Computed properties of BeZn2S2Se (P3m1)

BeZn2S2Se was built from BeCd2S2Se (P3m1; itself made from CdS by substitution) by replacing Cd by Zn.

Method
We optimised the atoms and lattice with plane-wave r2SCAN in VASP, keeping the symmetry. We then ran the hybrid HSE06@PBE (GPAW) on the result. For comparison we relaxed it with PBE (VASP) and the machine-learned potential PET-OMAD-S.

Computing times, on virtual CPUs of a shared server
Method | k-points | One run
r2SCAN (VASP) | 8×8×3 | not given
r2SCAN (GPAW) | 8×8×3 | 81 s on 2 CPUs
PBE (VASP) | 8×8×3 | not given
GLLB-SC (GPAW) | 8×8×3 | 36 s on 2 CPUs
HSE06@PBE (GPAW) | 4×4×2 | 40 s on 2 CPUs
PET-OMAD-S | n/a | under 1 s on 1 CPU
One run is the wall time to compute the 6-atom cell from scratch, at fixed geometry with those k-points, plus any analysis of its bands, orbitals and charges, which differs between methods.

The formation energy's elemental references include the S8 molecule.

Structure
The crystal is trigonal (P3m1). Its primitive cell in extended XYZ format, in Å:
6
Lattice="3.7585 0 0 -1.8792 3.2549 0 0 0 9.2577" pbc="T T T"
Be 1.879 1.085 6.142
S 0 0 6.76
S 1.879 1.085 4.055
Se 0 2.17 0.812
Zn 0 0 9.076
Zn 0 2.17 3.242

Be has 4 S at 2.09 to 2.26 Å.

Properties
Band gap (eV): r2SCAN gives 2.58, HSE06@PBE gives 3.08, PBE gives 1.86
Formation energy (eV/atom): r2SCAN gives −0.944, PBE gives −0.774, PET-OMAD-S gives −0.802
Volume per atom (Å³): r2SCAN gives 18.88, PBE gives 19.35, PET-OMAD-S gives 18.53
Bulk modulus (GPa): PBE gives 70, PET-OMAD-S gives 75
Harmonic-mean electron mass (m_e): r2SCAN gives 0.211
Harmonic-mean hole mass (m_e): r2SCAN gives 0.40
Shear modulus (GPa): PBE gives 35, PET-OMAD-S gives 36
Debye temperature from elasticity (K): PBE gives 362, PET-OMAD-S gives 366
Highest TO phonon at Γ (cm⁻¹): PBE gives 569, PET-OMAD-S gives 579

In r2SCAN the gap is direct; the valence edge is mainly Se p; the conduction edge is mainly Zn s and S s.

Stability
At 0 K, PBE finds no imaginary vibration at the zone centre.